Relaxed structures: BiSeI

One point defect at a time was put into BiSeI: I vacancy; Se interstitial. The perfect cell has 24 atoms. Its lattice was held, and the atoms relaxed.

A neutral I vacancy in BiSeI (Pnma), 24-atom cell, relaxed in r2SCAN+D3(BJ) (VASP):
23
Lattice="0 -8.461 0 8.8126 0 0 0 4.2305 10.69" pbc="T T T"
Se 1.556 -3.173 0.438
Se 1.447 -7.403 0.493
Bi 7.666 -7.403 1.356
Bi 7.795 -3.173 1.361
I 4.57 -5.254 1.887
I 4.57 -1.092 1.887
I 0.144 -5.298 3.455
I 0.144 -1.048 3.455
Bi 3.271 1.058 3.963
Bi 3.365 -3.173 4.059
Se 5.899 1.058 4.745
Se 5.891 -3.173 5.018
Se 2.921 -5.371 5.911
Se 2.921 -0.975 5.911
Bi 5.512 -5.46 6.738
Bi 5.512 -0.886 6.738
I 8.702 -3.173 7.163
I 8.65 1.058 7.16
I 4.221 -3.173 8.822
Bi 1.061 -1.099 9.276
Bi 1.061 3.214 9.276
Se 7.297 -1.047 10.154
Se 7.297 3.162 10.154

A neutral Se interstitial in BiSeI (Pnma), 24-atom cell, relaxed in r2SCAN+D3(BJ) (VASP):
25
Lattice="0 -8.461 0 8.8126 0 0 0 4.2305 10.69" pbc="T T T"
Se 1.499 -3.173 0.827
Se 1.472 -7.403 0.968
Bi 7.63 -7.403 1.395
Bi 7.644 -3.173 1.367
I 4.551 -5.323 1.723
I 4.551 -1.023 1.723
I 8.676 -5.267 3.557
I 8.676 -1.078 3.557
Bi 3.236 -3.173 3.72
Bi 3.076 1.058 3.796
Se 5.82 -3.173 4.701
Se 5.661 1.058 4.665
Se 2.732 -5.22 5.627
Se 2.732 -1.126 5.627
Bi 5.296 -5.254 6.535
Bi 5.296 -1.091 6.535
I 7.997 1.058 6.736
I 0.065 -3.173 7.436
Se 1.521 1.058 7.754
I 4.294 -3.173 8.78
I 4.379 1.058 8.878
Bi 1.341 -1.119 9.644
Bi 1.341 3.235 9.644
Se 7.475 -1.028 10.129
Se 7.475 3.143 10.129

A neutral Se interstitial in BiSeI (Pnma), 24-atom cell, relaxed in PBE+D3(BJ) (GPAW):
25
Lattice="0 -8.4128 0 8.6552 0 0 0 4.2064 10.5027" pbc="T T T"
Se 1.465 -3.155 0.809
Se 1.432 -7.361 0.995
Bi 7.416 -3.155 1.322
Bi 7.392 -7.361 1.362
I 4.448 -5.301 1.671
I 4.448 -1.009 1.671
I 8.527 -5.221 3.51
I 8.527 -1.089 3.51
Bi 3.084 -3.155 3.672
Bi 2.941 1.052 3.777
Se 5.584 1.052 4.544
Se 5.734 -3.155 4.551
Se 2.673 -5.172 5.613
Se 2.673 -1.137 5.613
Bi 5.298 -5.209 6.43
Bi 5.298 -1.1 6.43
I 7.923 1.052 6.592
I 8.627 -3.155 7.226
Se 1.649 1.052 7.618
I 4.228 -3.155 8.678
I 4.385 1.052 8.782
Bi 1.351 -1.138 9.465
Bi 1.351 3.241 9.465
Se 7.297 -1.034 9.887
Se 7.297 3.137 9.887
